Ag2PbSnS4 (C2/m)

This crystal was built from Ag2PbHfS4 (C2/m; itself made from AgBiSe2 by substitution) by replacing Hf by Sn.

How was it computed?
PBEsol: plane-wave DFT (VASP), gave the structure
PET-OMat-S: machine-learned potential, relaxed for itself

Computing times, on virtual CPUs of a shared server
Method | k-points | One run
PBEsol (VASP) | 11×11×6 | 2.9 min on 8 CPUs
PET-OMat-S | n/a | under 1 s on 1 CPU
One run is the wall time to compute the 8-atom cell from scratch, at fixed geometry with those k-points, plus any analysis of its bands, orbitals and charges, which differs between methods.

An atom moved by 1.0 Å as the cell relaxed, so its bonds may not be those that it was built with. The cell's proportions changed by 63% as it relaxed. The density of states is a broadened average over interpolated bands, and can be 20% or more from the value at the Fermi level itself. The formation energy's elemental references include the S8 molecule.

Where are the atoms?
The crystal is monoclinic (C2/m). Its primitive cell in JSON:
{"lattice_angstrom": [[6.2373, -1.9361, -0.0353], [6.2373, 1.9361, -0.0353], [-1.2661, 0.0, 6.6911]], "species": ["S", "S", "S", "S", "Ag", "Ag", "Sn", "Pb"], "fractional": [[0.3646, 0.3646, 0.64], [0.6354, 0.6354, 0.36], [0.8706, 0.8706, 0.1082], [0.1294, 0.1294, 0.8918], [0.745, 0.745, 0.7469], [0.255, 0.255, 0.2531], [0.5, 0.5, 0.0], [0.0, 0.0, 0.5]]}

What is known of its stability?
At 0 K, PET-OMat-S finds no imaginary vibration in a supercell of 64 atoms.

What does the calculation predict?
Property | PBEsol | PET-OMat-S
Formation energy (eV/atom) | −0.300 | −0.254
Volume per atom (Å³) | 20.18 | 21.52
Bulk modulus (GPa) | n/a | 59
Density of states at E_F (states/eV per atom) | 0.22 | n/a

It has no band gap in PBEsol.